Crystal record: V2AgCu (P4mm)

This crystal was modelled from V2AuCu (P4mm) by replacing Au by Ag.

How was it computed?
Our DFT code relaxed the cell in r2SCAN, with our DFT code's soft PAW datasets, plane waves to 500 eV, Gaussian smearing of 0.1 eV. A copy was also relaxed with PBEsol (our DFT code).

Computing times, on virtual CPUs of a shared AMD EPYC server
Method | k-points | One run
r2SCAN (our DFT code) | 12×12×6 | 46 s on 1 CPU
PBEsol (our DFT code) | 12×12×6 | 29 s on 1 CPU
MS2 (GPAW) | 12×12×6 | not given
HSE06 (our DFT code) | 10×10×5 | 76 s on 2 CPUs
One run is the wall time to compute the 4-atom cell from scratch, at fixed geometry with those k-points, plus any analysis of its bands, orbitals and charges, which differs between methods.

The plasma energy is the unscreened one, from the bands' slopes on the Fermi surface, which was sampled on a fine grid of its own, and not on the k-mesh. It is not the plasmon's energy, which is shifted by transitions between bands. Among metals that have been measured, Drude fits to optical data mostly come within 10% of such values for simple and noble metals. They are up to about 40% lower for transition metals and their compounds, and lower still for strongly correlated ones. The mean over directions is a root mean square. The resistivity is only the part that phonons cause in a perfect, ordered crystal, by the Boltzmann equation with harmonic phonons and no thermal expansion. In tests, half of 74 compounds measured 1.1 to 2 times r2SCAN's value, or 1.2 to 2.1 times PBEsol's, in part from their defects. A quarter measured more, carbides often several times as much, and a few about a third less than was computed. With a mean free path under about 3 nm a real metal's resistivity begins to saturate. That is left out, and may be why PBEsol puts titanium's and vanadium's about 25% high. Vanadium's is 60% high in r2SCAN, which makes its coupling too strong. The mean over directions is the inverse of the mean conductivity, and is near a polycrystal's value.

Where are the atoms?
data_V2AgCu
_symmetry_space_group_name_H-M 'P4mm'
_symmetry_Int_Tables_number 99
_cell_length_a 3.086
_cell_length_b 3.086
_cell_length_c 5.858
_cell_angle_alpha 90
_cell_angle_beta 90
_cell_angle_gamma 90
loop_
_atom_site_label
_atom_site_fract_x
_atom_site_fract_y
_atom_site_fract_z
V1 0 0 0.0064
V2 0.5 0.5 0.2154
Cu1 0 0 0.457
Ag1 0.5 0.5 0.7118

What is known of its stability?
At 0 K, r2SCAN finds no imaginary vibration in a supercell of 128 atoms. In r2SCAN it is unstable against its elements.

What does the calculation predict?
Method | Formation energy (eV/atom) | Volume per atom (Å³) | Resistivity from phonons at 300 K (mean over directions), in μΩ cm | Drude plasma energy (mean over directions), in eV
r2SCAN | 0.224 | 13.95 | 62.2 | 4.49
PBEsol | 0.204 | 13.66 | 55.5 | 4.44

It has no band gap in r2SCAN, and the states at the Fermi level are mainly V d. It has none in HSE06 either. SOGGA11 in the program VASP disagrees on the volume per atom, giving 15.00 Å³.